Relaxed structures: Au6Zn8Sn

One point defect at a time was put into Au6Zn8Sn: Zn vacancy (11-fold site); Sn interstitial; N interstitial. The perfect cell has 30 atoms. Its lattice was held, and the atoms relaxed.

Au6Zn8Sn (R-3), relaxed in r2SCAN:
{"group": "R-3", "cell": {"a": 7.594, "c": 16.1}, "sites": [["Au", "18f", 0.0004, 0.6533, 0.9422], ["Sn", "3a", 0, 0, 0], ["Zn", "6c", 0, 0, 0.3338], ["Zn", "18f", 0.001, 0.332, 0.8819]]}

A neutral Zn vacancy (11-fold site) in Au6Zn8Sn (R-3), 30-atom cell, relaxed in PBEsol:
29
Lattice="3.7811 6.5491 0 -3.7811 6.5491 0 3.7811 -2.183 10.6439" pbc="T T T"
Sn 3.163 6.555 0.512
Zn 0.221 8.33 0.534
Au 1.275 2.114 0.717
Au 1.208 10.856 0.702
Zn -1.19 6.387 1.701
Zn 2.444 4.156 1.812
Zn 2.619 9.025 1.868
Au 1.284 6.706 2.642
Zn 1.283 2.204 3.309
Zn 1.241 10.955 3.299
Au -1.236 6.472 4.238
Au 2.459 4.576 4.292
Au 2.679 8.782 4.393
Sn 0.031 8.778 5.08
Zn 3.873 6.582 5.17
Zn 0.033 4.436 5.292
Au 1.227 2.23 6.137
Au 1.396 6.526 6.126
Au 5.11 4.48 6.192
Zn 2.614 0.066 7.076
Zn 2.568 4.374 7.162
Zn 2.544 8.759 7.171
Zn 1.237 2.228 8.666
Zn 5.015 4.291 8.749
Zn 1.196 6.496 8.67
Au 2.369 -0.002 9.605
Au 2.543 4.401 9.723
Au 2.499 8.599 9.711
Zn 3.75 2.165 10.361

A neutral Zn vacancy (11-fold site) in Au6Zn8Sn (R-3), 30-atom cell, relaxed in r2SCAN:
29
Lattice="3.7969 6.5765 0 -3.7969 6.5765 0 3.7969 -2.1922 10.7335" pbc="T T T"
Sn 3.196 6.585 0.487
Zn 0.218 8.354 0.536
Au 1.206 10.872 0.732
Au 1.286 2.13 0.752
Zn -1.223 6.409 1.696
Zn 2.459 4.185 1.823
Zn 2.627 9.035 1.896
Au 1.276 6.699 2.585
Zn 1.251 10.993 3.334
Zn 1.29 2.248 3.354
Au -1.254 6.513 4.235
Au 2.482 4.6 4.317
Au 2.699 8.849 4.43
Zn 3.889 6.627 5.213
Sn 0.036 8.802 5.157
Zn 0.045 4.484 5.335
Au 1.236 2.253 6.227
Au 5.138 4.51 6.249
Au 1.421 6.549 6.227
Zn 2.637 0.06 7.127
Zn 2.595 4.393 7.231
Zn 2.569 8.8 7.23
Zn 1.227 2.223 8.763
Zn 5.034 4.311 8.804
Zn 1.209 6.523 8.775
Au 2.359 -0.02 9.659
Au 2.575 4.411 9.797
Au 2.471 8.667 9.776
Zn 3.734 2.14 10.427

A neutral Sn interstitial in Au6Zn8Sn (R-3), 30-atom cell, relaxed in PBEsol:
{"group": "R-3", "cell": {"a": 7.562, "c": 31.932}, "sites": [["Au", "18f", 0.0002, 0.3119, 0.0264], ["Au", "18f", 0.0122, 0.3113, 0.8639], ["Sn", "3b", 0, 0, 0.5], ["Sn", "6c", 0, 0, 0.0766], ["Zn", "6c", 0, 0, 0.1808], ["Zn", "6c", 0, 0, 0.3323], ["Zn", "18f", 0.005, 0.6332, 0.0558], ["Zn", "18f", 0.0069, 0.3693, 0.1078]]}

A neutral Sn interstitial in Au6Zn8Sn (R-3), 30-atom cell, relaxed in r2SCAN:
{"group": "R-3", "cell": {"a": 7.594, "c": 32.201}, "sites": [["Au", "18f", 0.0008, 0.3131, 0.0269], ["Au", "18f", 0.0138, 0.3128, 0.8647], ["Sn", "3b", 0, 0, 0.5], ["Sn", "6c", 0, 0, 0.0766], ["Zn", "6c", 0, 0, 0.18], ["Zn", "6c", 0, 0, 0.3325], ["Zn", "18f", 0.0041, 0.6336, 0.0552], ["Zn", "18f", 0.007, 0.3701, 0.108]]}

A neutral N interstitial in Au6Zn8Sn (R-3), 30-atom cell, relaxed in PBEsol:
31
Lattice="3.7811 6.5491 0 -3.7811 6.5491 0 3.7811 -2.183 10.6439" pbc="T T T"
Sn -3.229 5.72 0.181
Zn -0.325 4.361 0.78
Au 0.111 9.083 0.819
Au 1.064 2.067 0.892
Au 1.428 6.499 0.865
N -1.841 5.162 1.726
Zn 2.218 4.224 1.941
Zn -1.003 6.938 2.038
Zn 2.493 8.598 2.008
Zn 1.297 10.826 3.312
Zn 1.308 6.586 3.448
Zn 1.261 2.15 3.544
Au 2.607 4.521 4.395
Au -1.225 6.502 4.54
Au 2.597 8.773 4.527
Zn 0.191 4.224 5.543
Zn 3.89 6.714 5.478
Sn 3.642 2.235 5.55
Au 5.165 4.493 6.081
Au 1.336 6.506 6.154
Au 1.199 2.163 6.951
Zn 2.6 4.504 7.182
Zn 2.628 -0.138 7.331
Zn 2.402 8.832 7.261
Zn 5.15 4.472 8.686
Zn 1.063 6.516 8.713
Zn 3.126 2.363 8.759
Zn 3.911 7.153 8.78
Au 2.772 4.832 9.713
Au 5.755 2.165 9.793
Au 2.483 0.051 9.923
